Relaxed structures: PdAu6

One point defect at a time was put into PdAu6: Pd vacancy; Pd interstitial. The perfect cell has 28 atoms. Its lattice was held, and the atoms relaxed.

PdAu6 (P4/mmm), relaxed in PBEsol:
{"group": "P4/mmm", "cell": {"a": 3.956, "c": 8.022}, "sites": [["Au", "1b", 0, 0, 0.5], ["Au", "1c", 0.5, 0.5, 0], ["Au", "4i", 0, 0.5, 0.2577], ["Pd", "1a", 0, 0, 0]]}

PdAu6 (P4/mmm), relaxed in r2SCAN+D3(BJ)-ATM:
{"group": "P4/mmm", "cell": {"a": 3.983, "c": 8.065}, "sites": [["Au", "1b", 0, 0, 0.5], ["Au", "1c", 0.5, 0.5, 0], ["Au", "4i", 0, 0.5, 0.2581], ["Pd", "1a", 0, 0, 0]]}

A neutral Pd vacancy in PdAu6 (P4/mmm), 28-atom cell, relaxed in r2SCAN:
{"group": "I4/mmm", "cell": {"a": 7.99, "c": 16.181}, "sites": [["Au", "4d", 0, 0.5, 0.25], ["Au", "4e", 0, 0, 0.2502], ["Au", "8h", 0.2439, 0.2439, 0], ["Au", "16n", 0, 0.2478, 0.1283], ["Au", "16n", 0, 0.2503, 0.3724], ["Pd", "2b", 0, 0, 0.5], ["Pd", "4c", 0, 0.5, 0]]}

A neutral Pd vacancy in PdAu6 (P4/mmm), 28-atom cell, relaxed in PBEsol:
{"group": "I4/mmm", "cell": {"a": 7.911, "c": 16.044}, "sites": [["Au", "4d", 0, 0.5, 0.25], ["Au", "4e", 0, 0, 0.2502], ["Au", "8h", 0.2442, 0.2442, 0], ["Au", "16n", 0, 0.2479, 0.1282], ["Au", "16n", 0, 0.2503, 0.3725], ["Pd", "2b", 0, 0, 0.5], ["Pd", "4c", 0, 0.5, 0]]}

A neutral Pd vacancy in PdAu6 (P4/mmm), 28-atom cell, relaxed in r2SCAN+D3(BJ)-ATM:
{"group": "I4/mmm", "cell": {"a": 7.965, "c": 16.131}, "sites": [["Au", "4d", 0, 0.5, 0.25], ["Au", "4e", 0, 0, 0.2504], ["Au", "8h", 0.2436, 0.2436, 0], ["Au", "16n", 0, 0.2477, 0.1285], ["Au", "16n", 0, 0.2503, 0.3724], ["Pd", "2b", 0, 0, 0.5], ["Pd", "4c", 0, 0.5, 0]]}

A neutral Pd interstitial in PdAu6 (P4/mmm), 28-atom cell, relaxed in r2SCAN:
{"group": "I4/mmm", "cell": {"a": 7.99, "c": 16.181}, "sites": [["Au", "4d", 0, 0.5, 0.25], ["Au", "4e", 0, 0, 0.2507], ["Au", "8h", 0.2455, 0.2455, 0], ["Au", "16n", 0, 0.2483, 0.1217], ["Au", "16n", 0, 0.254, 0.378], ["Pd", "2b", 0, 0, 0.5], ["Pd", "8f", 0.25, 0.25, 0.25]]}

A neutral Pd interstitial in PdAu6 (P4/mmm), 28-atom cell, relaxed in PBEsol:
{"group": "I4/mmm", "cell": {"a": 7.911, "c": 16.044}, "sites": [["Au", "4d", 0, 0.5, 0.25], ["Au", "4e", 0, 0, 0.2507], ["Au", "8h", 0.2455, 0.2455, 0], ["Au", "16n", 0, 0.2484, 0.1219], ["Au", "16n", 0, 0.2538, 0.378], ["Pd", "2b", 0, 0, 0.5], ["Pd", "8f", 0.25, 0.25, 0.25]]}

A neutral Pd interstitial in PdAu6 (P4/mmm), 28-atom cell, relaxed in r2SCAN+D3(BJ)-ATM:
{"group": "I4/mmm", "cell": {"a": 7.965, "c": 16.131}, "sites": [["Au", "4d", 0, 0.5, 0.25], ["Au", "4e", 0, 0, 0.2508], ["Au", "8h", 0.2454, 0.2454, 0], ["Au", "16n", 0, 0.2483, 0.1217], ["Au", "16n", 0, 0.2542, 0.3781], ["Pd", "2b", 0, 0, 0.5], ["Pd", "8f", 0.25, 0.25, 0.25]]}
